Magnetic moments of Na3LiEu2Si8 (Ima2)

The starting structure is that of Na2BaSi4 (Ima2), with Ba replaced by Eu, and the Na on one of its sites replaced by Li.

Method
VASP relaxed the atoms and the lattice in PBE+U, with PBE PAW potentials (Li_sv, Na_pv, Si, Eu), a 520 eV cutoff, Gaussian smearing of 0.1 eV, U = 6 eV on Eu f and 4×4×4 k-points along the computed cell's own vectors. The spins are collinear and spin–orbit coupling is left out, so no moment has an orbital part. An atom's moment is the part within a sphere round it, so the atoms' moments needn't add up to the cell's. In a test, a search of spin orders like the one below ended with antiparallel spins for three in four known antiferromagnets, and with parallel ones for seven in eight ferromagnets.

Computing times, on virtual CPUs of a shared server
Method | k-points | Work | Runs | Total CPU time
PBE+U (VASP) | 4×4×4 | 1 cell of 28 atoms, relaxed | 6 | 26 h
A total includes any relaxation, mostly from another method's geometry, and further runs for band edges, spin states, other properties or references, whose cells and meshes can differ.

A machine-learned potential finds that the relaxed structure, once disturbed, distorts and gains about 22 meV per atom or more. The PBE+U formation energy is against the pure elements, each relaxed by the same method, and has no fitted corrections. In a test on known compounds, such values lay typically 0.05 eV per atom from measured enthalpies, and over 0.18 in one case of ten. It doesn't show whether the crystal is stable against other compounds.

Structure
The crystal is orthorhombic, Ima2 (No. 46), with a = 9.013 Å, b = 17.834 Å, c = 8.185 Å. These and the sites are of the conventional cell, and the computed one has 28 atoms.

Element | Site | Position | Spin moment in PBE+U (μB)
Li | 4a | 0, 0, 0.5135 | 0.00
Na | 8c | 0.0402, 0.7247, 0.4966 | 0.00
Na | 4b | 3/4, 0.1208, 0.3255 | 0.00
Si | 4b | 1/4, 0.1322, 0.0534 | −0.02
Si | 8c | 0.1138, 0.1609, 0.2981 | −0.01
Si | 8c | 0.1136, 0.6315, 0.1815 | −0.02
Si | 4b | 1/4, 0.0452, 0.2884 | −0.01
Si | 4b | 1/4, 0.5158, 0.2118 | −0.01
Si | 4b | 1/4, 0.6084, 0.4289 | −0.01
Eu | 4a | 0, 0, 0.0068 | 6.73
Eu | 4b | 1/4, 0.3342, 0.1652 | 6.74

Results
Property | Method and value
Net spin moment of the 28-atom cell | PBE+U gives 28.00 μB
Formation energy | PBE+U gives −0.158 eV/atom
Volume | PBE+U gives 23.49 Å³ per atom

In PBE+U the state given has parallel spins, and a gap at the computed k-points. Its spins started with sizes of 7 μB on Eu. The crystal was first relaxed from a start with parallel spins, and two other patterns of signs were then tried at that geometry. The first state is the one given. The nearest other had antiparallel spins that cancel, and lay within 1 meV per atom of Eu of it, above or below. So small a difference leaves the true order open. The relaxation kept the symmetry of the atoms and their starting spins. Any distortions of under 0.02 Å were then averaged out.